Relaxed structures: VSSe

Biaxial strain was applied to VSSe in the (0001) plane. Positive strain is tensile. The atoms and the rest of the lattice relaxed, so that the only stress is the imposed one.

VSSe (P-6m2), -2% biaxial strain in the (0001) plane, spin-polarized, relaxed in PBE+D3(BJ) (GPAW):
{"group": "P-6m2", "cell": {"a": 3.151, "c": 12.035}, "sites": [["S", "2g", 0, 0, 0.123], ["Se", "2i", "2/3", "1/3", 0.3636], ["V", "1b", 0, 0, 0.5], ["V", "1e", "2/3", "1/3", 0]]}

VSSe (P-6m2), -1% biaxial strain in the (0001) plane, spin-polarized, relaxed in PBE+D3(BJ) (GPAW):
{"group": "P-6m2", "cell": {"a": 3.184, "c": 11.957}, "sites": [["S", "2g", 0, 0, 0.123], ["Se", "2i", "2/3", "1/3", 0.3637], ["V", "1b", 0, 0, 0.5], ["V", "1e", "2/3", "1/3", 0]]}

VSSe (P-6m2), +1% biaxial strain in the (0001) plane, spin-polarized, relaxed in PBE+D3(BJ) (GPAW):
{"group": "P-6m2", "cell": {"a": 3.248, "c": 11.845}, "sites": [["S", "2g", 0, 0, 0.1227], ["Se", "2i", "2/3", "1/3", 0.3643], ["V", "1b", 0, 0, 0.5], ["V", "1e", "2/3", "1/3", 0]]}

VSSe (P-6m2), +2% biaxial strain in the (0001) plane, spin-polarized, relaxed in PBE+D3(BJ) (GPAW):
{"group": "P-6m2", "cell": {"a": 3.28, "c": 11.794}, "sites": [["S", "2g", 0, 0, 0.1225], ["Se", "2i", "2/3", "1/3", 0.3645], ["V", "1b", 0, 0, 0.5], ["V", "1e", "2/3", "1/3", 0]]}

VSSe (P-6m2), +2% biaxial strain in the (0001) plane, other dimensions held, spin-polarized, relaxed in PBE+D3(BJ) (GPAW):
{"group": "P-6m2", "cell": {"a": 3.28, "c": 11.897}, "sites": [["S", "2g", 0, 0, 0.1217], ["Se", "2i", "2/3", "1/3", 0.3655], ["V", "1b", 0, 0, 0.5], ["V", "1e", "2/3", "1/3", 0]]}
